Relaxed structures: K2NiF4

Shear strain was applied to K2NiF4 between [100] and [001]. The strain is the decrease of the right angle between them, in hundredths of a radian. Only the atoms relaxed in the strained cells.

K2NiF4 (I4/mmm), +1.5% shear strain between [100] and [001], spin-polarized, relaxed in PBE (VASP):
{"group": "C2/m", "cell": {"a": 13.786, "b": 4.065, "c": 4.065, "beta": 106.29}, "sites": [["F", "2b", 0, 0.5, 0], ["F", "2c", 0, 0, 0.5], ["F", "4i", 0.1529, 0, 0.1482], ["K", "4i", 0.1452, 0.5, 0.642], ["Ni", "2a", 0, 0, 0]]}

K2NiF4 (I4/mmm), +3% shear strain between [100] and [001], spin-polarized, relaxed in PBE (VASP):
{"group": "C2/m", "cell": {"a": 13.728, "b": 4.065, "c": 4.066, "beta": 105.5}, "sites": [["F", "2b", 0, 0.5, 0], ["F", "2c", 0, 0, 0.5], ["F", "4i", 0.153, 0, 0.1435], ["K", "4i", 0.1452, 0.5, 0.6388], ["Ni", "2a", 0, 0, 0]]}

K2NiF4 (I4/mmm), +4.5% shear strain between [100] and [001], spin-polarized, relaxed in PBE (VASP):
{"group": "C2/m", "cell": {"a": 13.671, "b": 4.065, "c": 4.066, "beta": 104.71}, "sites": [["F", "2b", 0, 0.5, 0], ["F", "2c", 0, 0, 0.5], ["F", "4i", 0.153, 0, 0.1388], ["K", "4i", 0.1453, 0.5, 0.6356], ["Ni", "2a", 0, 0, 0]]}
